Computed properties of InAg2Sb (P-6m2)

InAg2Sb was modelled from InCu2Sb (P-6m2; itself made from SnCu by substitution) by replacing Cu by Ag.

How was it computed?
We optimised the atoms and lattice with plane-wave PBEsol, keeping the symmetry. For comparison we relaxed it with the machine-learned potential PET-MAD-S 1.6.

Computing times, on virtual CPUs of a shared Intel Xeon (Granite Rapids) server
Method | k-points | One run
PBEsol | 10×10×7 | 55 s on 1 CPU
PET-MAD-S 1.6 | n/a | under 1 s on 1 CPU
One run is the wall time to compute the 4-atom cell from scratch, at fixed geometry with those k-points, plus any analysis of its bands, orbitals and charges, which differs between methods.

PBEsol: This metal's shear constants change too much with the k-mesh or smearing to give. The plasma energy is the unscreened one, from the bands' slopes on the Fermi surface, which was sampled on a fine grid of its own, and not on the k-mesh. It is not the plasmon's energy, which is shifted by transitions between bands. Among metals that have been measured, Drude fits to optical data mostly come within 10% of such values for simple and noble metals. They are up to about 40% lower for transition metals and their compounds, and lower still for strongly correlated ones. The mean over directions is a root mean square. The resistivity is only the part that phonons cause in a perfect, ordered crystal, by the Boltzmann equation with harmonic phonons and no thermal expansion. In tests, half of 39 compounds measured 1.2 to 2 times PBEsol's, in part from their defects. A third measured more, carbides often several times as much, and a few somewhat less. The mean over directions is the inverse of the mean conductivity, and is near a polycrystal's value.

Where are the atoms?
data_InAg2Sb
_symmetry_space_group_name_H-M 'P-6m2'
_symmetry_Int_Tables_number 187
_cell_length_a 4.324
_cell_length_b 4.324
_cell_length_c 5.53
_cell_angle_alpha 90
_cell_angle_beta 90
_cell_angle_gamma 120
loop_
_atom_site_label
_atom_site_fract_x
_atom_site_fract_y
_atom_site_fract_z
Ag1 0.6667 0.3333 0.2503
In1 0.3333 0.6667 0.5
Sb1 0 0 0

What does the calculation predict?
Method | Formation energy (eV/atom) | Volume per atom (Å³) | Resistivity from phonons at 300 K (mean over directions), in μΩ cm | Drude plasma energy (mean over directions), in eV
PBEsol | 0.008 | 22.39 | 15.1 | 6.46
PET-MAD-S 1.6 | 0.044 | 23.16 | n/a | n/a

It has no band gap in PBEsol.

What is known of its stability?
At 0 K, PBEsol finds no imaginary vibration in a supercell of 72 atoms.